Relaxed structures: Mg2Cd2SeTe3

A uniaxial stress strained Mg2Cd2SeTe3 along [001]. Positive strain is tensile. Indices refer to the conventional cell of the ordered crystal (Cm). The atoms and the rest of the lattice relaxed, so that the only stress is the imposed one.

Mg2Cd2SeTe3 (Cm), -1.6% uniaxial strain along [001], relaxed in r2SCAN (VASP):
{"group": "Cm", "cell": {"a": 16.685, "b": 4.555, "c": 7.689, "beta": 117.28}, "sites": [["Cd", "2a", 0.2407, 0, 0.9021], ["Cd", "2a", 0.4992, 0.5, 0.3442], ["Mg", "2a", 0.009, 0.5, 0.8272], ["Mg", "2a", 0.2505, 0.5, 0.4238], ["Se", "2a", 0.0591, 0, 0.7345], ["Te", "2a", 0.0639, 0.5, 0.2312], ["Te", "2a", 0.3082, 0.5, 0.1412], ["Te", "2a", 0.3193, 0, 0.6458]]}

Mg2Cd2SeTe3 (Cm), -1.6% uniaxial strain along [001], relaxed in PBEsol (GPAW):
{"group": "Cm", "cell": {"a": 16.527, "b": 4.529, "c": 7.622, "beta": 117.32}, "sites": [["Cd", "2a", 0.0022, 0, 0.6574], ["Cd", "2a", 0.2582, 0.5, 0.0974], ["Mg", "2a", 0.2504, 0, 0.5753], ["Mg", "2a", 0.4891, 0, 0.1717], ["Se", "2a", 0.4394, 0.5, 0.2674], ["Te", "2a", 0.1799, 0.5, 0.3522], ["Te", "2a", 0.1927, 0, 0.8608], ["Te", "2a", 0.4381, 0, 0.7677]]}

Mg2Cd2SeTe3 (Cm), -0.8% uniaxial strain along [001], relaxed in r2SCAN (VASP):
{"group": "Cm", "cell": {"a": 16.696, "b": 4.538, "c": 7.751, "beta": 117.52}, "sites": [["Cd", "2a", 0.2411, 0, 0.9028], ["Cd", "2a", 0.4996, 0.5, 0.3444], ["Mg", "2a", 0.009, 0.5, 0.827], ["Mg", "2a", 0.2505, 0.5, 0.4238], ["Se", "2a", 0.059, 0, 0.7325], ["Te", "2a", 0.0637, 0.5, 0.229], ["Te", "2a", 0.3081, 0.5, 0.1431], ["Te", "2a", 0.319, 0, 0.6475]]}

Mg2Cd2SeTe3 (Cm), -0.8% uniaxial strain along [001], relaxed in PBEsol (GPAW):
{"group": "Cm", "cell": {"a": 16.536, "b": 4.512, "c": 7.684, "beta": 117.57}, "sites": [["Cd", "2a", 0.2421, 0, 0.9035], ["Cd", "2a", 0.4983, 0.5, 0.3426], ["Mg", "2a", 0.0108, 0.5, 0.8278], ["Mg", "2a", 0.2497, 0.5, 0.4248], ["Se", "2a", 0.0605, 0, 0.7304], ["Te", "2a", 0.0616, 0.5, 0.2299], ["Te", "2a", 0.3073, 0.5, 0.1412], ["Te", "2a", 0.3197, 0, 0.6498]]}

Mg2Cd2SeTe3 (Cm), +0.8% uniaxial strain along [001], relaxed in r2SCAN (VASP):
{"group": "Cm", "cell": {"a": 16.712, "b": 4.506, "c": 7.876, "beta": 118.01}, "sites": [["Cd", "2a", 0.0004, 0, 0.3448], ["Cd", "2a", 0.2419, 0, 0.9042], ["Mg", "2a", 0.0091, 0.5, 0.8263], ["Mg", "2a", 0.2505, 0.5, 0.4238], ["Se", "2a", 0.0589, 0, 0.7289], ["Te", "2a", 0.063, 0.5, 0.2248], ["Te", "2a", 0.308, 0.5, 0.1467], ["Te", "2a", 0.3183, 0, 0.6506]]}

Mg2Cd2SeTe3 (Cm), +0.8% uniaxial strain along [001], relaxed in PBEsol (GPAW):
{"group": "Cm", "cell": {"a": 16.552, "b": 4.479, "c": 7.808, "beta": 118.07}, "sites": [["Cd", "2a", 0.001, 0, 0.6573], ["Cd", "2a", 0.2574, 0.5, 0.0953], ["Mg", "2a", 0.25, 0, 0.575], ["Mg", "2a", 0.4891, 0, 0.1725], ["Se", "2a", 0.4399, 0.5, 0.2737], ["Te", "2a", 0.1809, 0.5, 0.3465], ["Te", "2a", 0.193, 0, 0.8555], ["Te", "2a", 0.4387, 0, 0.7741]]}

Mg2Cd2SeTe3 (Cm), +1.6% uniaxial strain along [001], relaxed in r2SCAN (VASP):
{"group": "Cm", "cell": {"a": 16.719, "b": 4.491, "c": 7.939, "beta": 118.26}, "sites": [["Cd", "2a", 0.0006, 0, 0.3448], ["Cd", "2a", 0.2422, 0, 0.9047], ["Mg", "2a", 0.0093, 0.5, 0.8261], ["Mg", "2a", 0.2505, 0.5, 0.4239], ["Se", "2a", 0.0588, 0, 0.7271], ["Te", "2a", 0.0627, 0.5, 0.2229], ["Te", "2a", 0.3078, 0.5, 0.1483], ["Te", "2a", 0.3181, 0, 0.6521]]}

Mg2Cd2SeTe3 (Cm), +1.6% uniaxial strain along [001], relaxed in PBEsol (GPAW):
{"group": "Cm", "cell": {"a": 16.557, "b": 4.464, "c": 7.87, "beta": 118.31}, "sites": [["Cd", "2a", 0.2428, 0, 0.9053], ["Cd", "2a", 0.4993, 0.5, 0.3428], ["Mg", "2a", 0.011, 0.5, 0.8274], ["Mg", "2a", 0.2502, 0.5, 0.4251], ["Se", "2a", 0.0599, 0, 0.7244], ["Te", "2a", 0.061, 0.5, 0.224], ["Te", "2a", 0.3069, 0.5, 0.146], ["Te", "2a", 0.3188, 0, 0.6551]]}

Mg2Cd2SeTe3 (Cm), +1.6% uniaxial strain along [001], other dimensions held, relaxed in r2SCAN (VASP):
{"group": "Cm", "cell": {"a": 16.763, "b": 4.522, "c": 7.939, "beta": 118.15}, "sites": [["Cd", "2a", 0.0006, 0, 0.3449], ["Cd", "2a", 0.2423, 0, 0.9049], ["Mg", "2a", 0.0091, 0.5, 0.8262], ["Mg", "2a", 0.2506, 0.5, 0.4238], ["Se", "2a", 0.0589, 0, 0.7281], ["Te", "2a", 0.0628, 0.5, 0.2241], ["Te", "2a", 0.3078, 0.5, 0.1472], ["Te", "2a", 0.3179, 0, 0.6508]]}

Mg2Cd2SeTe3 (Cm), +1.6% uniaxial strain along [001], other dimensions held, relaxed in PBEsol (GPAW):
{"group": "Cm", "cell": {"a": 16.603, "b": 4.495, "c": 7.87, "beta": 118.19}, "sites": [["Cd", "2a", 0.2428, 0, 0.9054], ["Cd", "2a", 0.4995, 0.5, 0.3432], ["Mg", "2a", 0.0107, 0.5, 0.8273], ["Mg", "2a", 0.2502, 0.5, 0.4246], ["Se", "2a", 0.06, 0, 0.7256], ["Te", "2a", 0.0611, 0.5, 0.2253], ["Te", "2a", 0.3072, 0.5, 0.1449], ["Te", "2a", 0.3185, 0, 0.6536]]}
